Computed properties of TaNbRuAg (Pmm2)

This crystal was built from TaNbRuCu (Pmm2; itself made from TaRu by substitution) by replacing Cu by Ag.

We optimised the atoms and lattice with plane-wave PBEsol in GPAW, keeping the symmetry. For comparison we relaxed it with the machine-learned potential SevenNet-0 and rSCAN (VASP).

Computing times, on virtual CPUs of a shared Intel Xeon server
Method | k-points | One run
PBEsol (GPAW) | 11×9×6 | 1.8 min on 2 CPUs
rSCAN (VASP) | 11×9×6 | not given
SevenNet-0 | n/a | under 1 s on 1 CPU
One run is the wall time to compute the 4-atom cell from scratch, at fixed geometry with those k-points, plus any analysis of its bands, orbitals and charges, which differs between methods.

A machine-learned potential finds that this structure, once disturbed, distorts and gains at least 14 meV per atom. The Fermi velocity is from interpolated bands, which at times puts it 10 to 20% too low. The density of states is a broadened average over interpolated bands, and can be 20% or more from the value at the Fermi level itself.

Formation energy (eV/atom): PBEsol gives 0.066, SevenNet-0 gives 0.087
Volume per atom (Å³): PBEsol gives 16.14, SevenNet-0 gives 17.35, rSCAN gives 16.61
Bulk modulus (GPa): SevenNet-0 gives 134
Density of states at E_F (states/eV per atom): PBEsol gives 1.01, rSCAN gives 0.93
Mean Fermi velocity (10⁵ m/s): PBEsol gives 3.7, rSCAN gives 3.8

It has no band gap in PBEsol, and the states at the Fermi level are mainly Nb d, Ta d and Ru d.

At 0 K, SevenNet-0 finds it unstable, with imaginary vibration in a supercell of 64 atoms (down to 26i cm⁻¹). In PBEsol it is unstable against its elements.

The crystal is orthorhombic (Pmm2). Its primitive cell in extended XYZ format, in Å:
4
Lattice="2.9154 0 0 0 3.8975 0 0 0 5.6803" pbc="T T T"
Ag 0 0 2.839
Nb 1.458 1.949 1.333
Ru 0 0 5.673
Ta 1.458 1.949 4.356